Crystal record: Li2ScMnF7 (Imma)

The starting structure is that of Na2MgScF7 (Imma), with Mg replaced by Mn, and Na replaced by Li.

VASP relaxed the atoms and the lattice in PBE+U, with PBE PAW potentials (Li_sv, F, Sc_sv, Mn_pv), a 520 eV cutoff, Gaussian smearing of 0.05 eV, U = 3.9 eV on Mn d and 4×4×4 k-points along the computed cell's own vectors. r2SCAN was run once at that geometry, with no U, from the same starting spins. The spins are collinear and spin–orbit coupling is left out, so no moment has an orbital part. An atom's moment is the part within a sphere round it, so the atoms' moments needn't add up to the cell's. In a test, such moments on V to Ni lay typically 0.2 to 0.4 μB from measured ordered moments. In a test, a search of spin orders like the one below ended with antiparallel spins for three in four known antiferromagnets, and with parallel ones for seven in eight ferromagnets.

Computing times, on virtual CPUs of a shared server
Method | k-points | Work | Runs | Total CPU time
PBE+U (VASP) | 4×4×4 | 1 cell of 22 atoms, relaxed | 5 | 2.1 h
r2SCAN (VASP) | 4×4×4 | 1 cell of 22 atoms, fixed geometry | 1 | 70 min
A total includes any relaxation, mostly from another method's geometry, and further runs for band edges, spin states, other properties or references, whose cells and meshes can differ.

A machine-learned potential finds that the relaxed structure, once disturbed, distorts and gains about 77 meV per atom or more. The PBE+U formation energy is against the pure elements, each relaxed by the same method but with no U on Mn. It includes the fitted corrections of Wang et al. (2021) that the Materials Project uses: −0.462 eV for each F and −1.668 eV for each Mn. In a test on known compounds, such values lay typically 0.05 eV per atom from measured enthalpies, and over 0.18 in one case of ten. It doesn't show whether the crystal is stable against other compounds.

The crystal is orthorhombic (Imma). Its 22-atom cell in POSCAR format:
Li2ScMnF7
1.0
-3.8886 5.394 3.5679
3.8886 -5.394 3.5679
3.8886 5.394 -3.5679
Li F Sc Mn
4 14 2 2
Direct
0.5 0 0.5
0 0 0
0.5 0.5 0.5
0.5 0 0
0.3267 0.7692 0.5574
0.7118 0.7692 0.9426
0.1052 0.6747 0.8219
0.3528 0.2833 0.6781
0.3528 0.6747 0.0696
0.1052 0.2833 0.4304
0.8948 0.7167 0.5696
0.6472 0.3253 0.9304
0.6472 0.7167 0.3219
0.8948 0.3253 0.1781
0.0971 0.8471 0.25
0.6733 0.2308 0.4426
0.2882 0.2308 0.0574
0.9029 0.1529 0.75
0 0.5 0.5
0.5 0.5 0
0 0 0.5
0 0.5 0

Spin moments in μB, in the same order of atoms:
PBE+U: 0.00 0.00 0.00 0.00 0.00 0.00 −0.02 0.02 −0.02 0.02 0.02 −0.02 0.02 −0.02 0.00 0.00 0.00 0.00 0.00 0.00 4.66 −4.66
r2SCAN: 0.00 0.00 0.00 0.00 0.00 0.00 −0.02 0.02 −0.02 0.02 0.02 −0.02 0.02 −0.02 0.00 0.00 0.00 0.00 0.00 0.00 4.61 −4.61

Property | Method and value
Net spin moment of the 22-atom cell | PBE+U gives 0.00 μB, r2SCAN gives 0.00 μB
Formation energy | PBE+U gives −3.428 eV/atom
Volume | PBE+U gives 13.61 Å³ per atom

In PBE+U the state given has antiparallel spins that cancel, and a gap at the computed k-points. Its spins started with sizes of 5 μB on Mn. The crystal was first relaxed from a start with parallel spins, and one other pattern of signs was then tried at that geometry. That lay 7 meV per atom of Mn below the first state, so it was relaxed in its turn and is the one given. The first had parallel spins, with a net moment of 10.00 μB for this cell. So small a difference leaves the true order open. The relaxation kept the symmetry of the atoms and their starting spins. Any distortions of under 0.02 Å were then averaged out.